Relaxed structures: Zr2TiSn

One point defect at a time was put into Zr2TiSn: Ti vacancy; Ti-on-Sn antisite. The perfect cell has 32 atoms. Its lattice was held, and the atoms relaxed.

Zr2TiSn (P4/mmm), relaxed in PBEsol:
{"group": "P4/mmm", "cell": {"a": 4.211, "c": 4.526}, "sites": [["Sn", "1c", 0.5, 0.5, 0], ["Ti", "1a", 0, 0, 0], ["Zr", "2e", 0, 0.5, 0.5]]}

Zr2TiSn (P4/mmm), relaxed in r2SCAN+SOC:
{"group": "P4/mmm", "cell": {"a": 4.332, "c": 4.441}, "sites": [["Sn", "1c", 0.5, 0.5, 0], ["Ti", "1a", 0, 0, 0], ["Zr", "2e", 0, 0.5, 0.5]]}

A neutral Ti vacancy in Zr2TiSn (P4/mmm), 32-atom cell, relaxed in r2SCAN:
{"group": "I4/mmm", "cell": {"a": 12.231, "c": 8.916}, "sites": [["Sn", "8i", 0, 0.2538, 0], ["Sn", "8j", 0, 0.248, 0.5], ["Ti", "2b", 0, 0, 0.5], ["Ti", "4c", 0, 0.5, 0], ["Ti", "8h", 0.2487, 0.2487, 0.5], ["Zr", "16k", 0.1257, 0.3743, 0.25], ["Zr", "16m", 0.1248, 0.1248, 0.2454]]}

A neutral Ti vacancy in Zr2TiSn (P4/mmm), 32-atom cell, relaxed in PBEsol:
{"group": "I4/mmm", "cell": {"a": 11.911, "c": 9.052}, "sites": [["Sn", "8i", 0, 0.2534, 0], ["Sn", "8j", 0, 0.2471, 0.5], ["Ti", "2b", 0, 0, 0.5], ["Ti", "4c", 0, 0.5, 0], ["Ti", "8h", 0.2489, 0.2489, 0.5], ["Zr", "16k", 0.1258, 0.3742, 0.25], ["Zr", "16m", 0.125, 0.125, 0.2422]]}

A neutral Ti vacancy in Zr2TiSn (P4/mmm), 32-atom cell, relaxed in r2SCAN+SOC:
{"group": "I4/mmm", "cell": {"a": 12.253, "c": 8.882}, "sites": [["Sn", "8i", 0, 0.2536, 0], ["Sn", "8j", 0, 0.2483, 0.5], ["Ti", "2b", 0, 0, 0.5], ["Ti", "4c", 0, 0.5, 0], ["Ti", "8h", 0.249, 0.249, 0.5], ["Zr", "16k", 0.1257, 0.3743, 0.25], ["Zr", "16m", 0.1247, 0.1247, 0.2461]]}

A neutral Ti-on-Sn antisite in Zr2TiSn (P4/mmm), 32-atom cell, relaxed in r2SCAN:
{"group": "I4/mmm", "cell": {"a": 12.231, "c": 8.916}, "sites": [["Sn", "2b", 0, 0, 0.5], ["Sn", "4c", 0, 0.5, 0], ["Sn", "8h", 0.2473, 0.2473, 0.5], ["Ti", "2a", 0, 0, 0], ["Ti", "8i", 0, 0.2462, 0], ["Ti", "8j", 0, 0.2488, 0.5], ["Zr", "16k", 0.1256, 0.3744, 0.25], ["Zr", "16m", 0.1226, 0.1226, 0.2387]]}

A neutral Ti-on-Sn antisite in Zr2TiSn (P4/mmm), 32-atom cell, relaxed in PBEsol:
{"group": "I4/mmm", "cell": {"a": 11.911, "c": 9.052}, "sites": [["Sn", "2b", 0, 0, 0.5], ["Sn", "4c", 0, 0.5, 0], ["Sn", "8h", 0.2472, 0.2472, 0.5], ["Ti", "2a", 0, 0, 0], ["Ti", "8i", 0, 0.2484, 0], ["Ti", "8j", 0, 0.2499, 0.5], ["Zr", "16k", 0.1248, 0.3752, 0.25], ["Zr", "16m", 0.1238, 0.1238, 0.2392]]}

A neutral Ti-on-Sn antisite in Zr2TiSn (P4/mmm), 32-atom cell, relaxed in r2SCAN+SOC:
{"group": "I4/mmm", "cell": {"a": 12.253, "c": 8.882}, "sites": [["Sn", "2b", 0, 0, 0.5], ["Sn", "4c", 0, 0.5, 0], ["Sn", "8h", 0.2473, 0.2473, 0.5], ["Ti", "2a", 0, 0, 0], ["Ti", "8i", 0, 0.246, 0], ["Ti", "8j", 0, 0.2487, 0.5], ["Zr", "16k", 0.1258, 0.3742, 0.25], ["Zr", "16m", 0.1226, 0.1226, 0.2389]]}
